Relaxed structures: CaF2

In CaF2, every Ca atom was replaced by Zn or Hg. Each began in the structure of CaF2, and the atoms and the lattice relaxed within its symmetry.

CaF2 (Pnma), relaxed in MS1 (VASP):
{"group": "Pnma", "cell": {"a": 5.99, "b": 3.613, "c": 7.073}, "sites": [["Ca", "4c", 0.2496, 0.75, 0.391], ["F", "4c", 0.0178, 0.75, 0.6629], ["F", "4c", 0.1423, 0.75, 0.0758]]}

CaF2 (Pnma), relaxed in optB88-vdW (SIESTA):
{"group": "Pnma", "cell": {"a": 5.973, "b": 3.601, "c": 7.03}, "sites": [["Ca", "4c", 0.2495, 0.25, 0.8902], ["F", "4c", 0.0206, 0.75, 0.6651], ["F", "4c", 0.1432, 0.75, 0.0747]]}

HgF2 (Pnma), relaxed in HSE06 (our DFT code):
{"group": "Pnma", "cell": {"a": 5.881, "b": 3.796, "c": 7.475}, "sites": [["F", "4c", 0.0119, 0.25, 0.3571], ["F", "4c", 0.1242, 0.75, 0.0999], ["Hg", "4c", 0.243, 0.75, 0.4073]]}

HgF2 (Pnma), relaxed in MS1 (VASP):
{"group": "Pnma", "cell": {"a": 5.939, "b": 3.779, "c": 7.427}, "sites": [["F", "4c", 0.0034, 0.25, 0.3491], ["F", "4c", 0.1301, 0.75, 0.0938], ["Hg", "4c", 0.2431, 0.75, 0.4024]]}

HgF2 (Pnma), relaxed in optB88-vdW (SIESTA):
{"group": "Pnma", "cell": {"a": 6.058, "b": 3.702, "c": 7.215}, "sites": [["F", "4c", 0.0203, 0.75, 0.6679], ["F", "4c", 0.1417, 0.75, 0.0766], ["Hg", "4c", 0.2434, 0.75, 0.3893]]}
